Monoclinic HgZn7Se4S4 from first principles

HgZn7Se4S4 was derived from HgZn7S8 (Pm; itself made from ZnS by substitution) by replacing 50% of the S by Se in an ordered pattern.

PBE: plane-wave DFT (VASP), gave the structure
HSE06@PBE: hybrid DFT (GPAW), at the PBE geometry

Computing times, on virtual CPUs of a shared server
Method | k-points | One run
PBE (VASP) | 4×7×2 | not given
GLLB-SC (GPAW) | 4×7×2 | 83 s on 4 CPUs
HSE06@PBE (GPAW) | 2×4×1 | 2.6 min on 4 CPUs
One run is the wall time to compute the 16-atom cell from scratch, at fixed geometry with those k-points, plus any analysis of its bands, orbitals and charges, which differs between methods.

Spin-orbit coupling is left out of the properties listed below, though the crystal holds Hg. The formation energy's elemental references include the S8 molecule.

The crystal is monoclinic, Pm (No. 6), with a = 6.927 Å, b = 3.992 Å, c = 13.110 Å, β = 90.2°. Its sites are Se 1b (0.168, 1/2, 0.1856), 1b (0.813, 1/2, 0.4327), 1b (0.166, 1/2, 0.7014), 1b (0.831, 1/2, 0.9379); S 1a (0.668, 0, 0.1843), 1a (0.356, 0, 0.4267), 1a (0.662, 0, 0.6877), 1a (0.337, 0, 0.9409); Zn 1b (0.176, 1/2, 0.9958), 1b (0.824, 1/2, 0.2424), 1b (0.817, 1/2, 0.7485), 1a (0.659, 0, 0.0041), 1a (0.348, 0, 0.2475), 1a (0.657, 0, 0.5055), 1a (0.346, 0, 0.7600); Hg 1b (0.172, 1/2, 0.4990).

At 0 K, the machine-learned potential SevenNet-l3i5 finds no imaginary vibration in a supercell of 64 atoms. Its PBE energy of mixing from HgZn7S8 and HgZn7Se8 in the Pm structure is +5 meV/atom.

Band gap (eV): PBE gives 1.01, HSE06@PBE gives 1.99
Formation energy (eV/atom): PBE gives −0.660
Volume per atom (Å³): PBE gives 22.66

In PBE the gap is direct; the valence edge is mainly Se p and S p. Local-orbital revPBE+D3(BJ) in the program CP2K has no result, as it failed a test of convergence.